Relaxed structures: MgHfPt2Bi2

Films of MgHfPt2Bi2 with (110) faces were cut to different thicknesses. Each has the bulk's composition, and bare surfaces. The in-plane lattice was held at the bulk's, and all atoms relaxed.

The (110) surface of MgHfPt2Bi2 (I-42d), 4.6 Å film, relaxed in PBEsol:
12
Lattice="7.9119 0.0001 0 -2.6532 7.4538 0 0 0 15.4542" pbc="T T F"
Bi -0.137 5.525 6.111
Bi 5.365 1.906 6.354
Pt 2.46 0.899 6.632
Mg 2.904 3.603 6.877
Pt 5.234 4.863 7.015
Hf 5.22 7.428 7.004
Pt 1.279 4.863 8.439
Hf 1.264 7.428 8.45
Mg -1.052 3.603 8.577
Pt 6.416 0.899 8.823
Bi 1.409 1.906 9.101
Bi 3.819 5.525 9.343

The (110) surface of MgHfPt2Bi2 (I-42d), 6.8 Å film, relaxed in PBEsol:
18
Lattice="7.9119 0.0001 0 -2.6532 7.4538 0 0 0 17.7347" pbc="T T F"
Bi 5.344 1.819 6.318
Bi 0.069 5.528 6.311
Pt 2.574 0.86 6.76
Mg 2.778 3.628 6.756
Pt 5.314 4.772 6.756
Hf -2.618 7.407 6.773
Pt 6.442 0.954 8.813
Hf 3.851 0.074 8.867
Bi 1.133 1.991 8.867
Mg 6.544 3.756 8.867
Pt 1.238 4.792 8.922
Bi 3.857 5.652 8.867
Pt 2.682 1.014 10.974
Hf 2.685 3.71 10.962
Pt 5.174 4.574 10.979
Mg -2.51 7.346 10.979
Bi 5.357 1.808 11.424
Bi 0.055 5.536 11.417

The (110) surface of MgHfPt2Bi2 (I-42d), 9.1 Å film, relaxed in PBEsol:
24
Lattice="7.9119 0.0001 0 -2.6532 7.4538 0 0 0 20.0152" pbc="T T F"
Bi 0.075 5.515 6.333
Bi 5.362 1.825 6.354
Pt 2.586 0.855 6.758
Mg 2.803 3.637 6.779
Pt 5.334 4.765 6.755
Hf -2.614 7.388 6.782
Hf 3.879 0.04 8.813
Pt 6.511 0.878 8.818
Mg 6.572 3.747 8.832
Bi 1.185 1.992 8.87
Pt 1.249 4.786 8.931
Bi 3.892 5.568 8.919
Pt 2.576 1.059 11.085
Bi 5.219 1.842 11.096
Bi -0.141 5.719 11.146
Mg 7.899 0.02 11.183
Hf 2.552 3.766 11.202
Pt 5.184 4.605 11.197
Hf -1.288 3.661 13.233
Mg 1.476 7.364 13.236
Pt 6.66 1.038 13.26
Pt 1.26 4.582 13.258
Bi 1.402 1.788 13.682
Bi 4.035 5.552 13.661
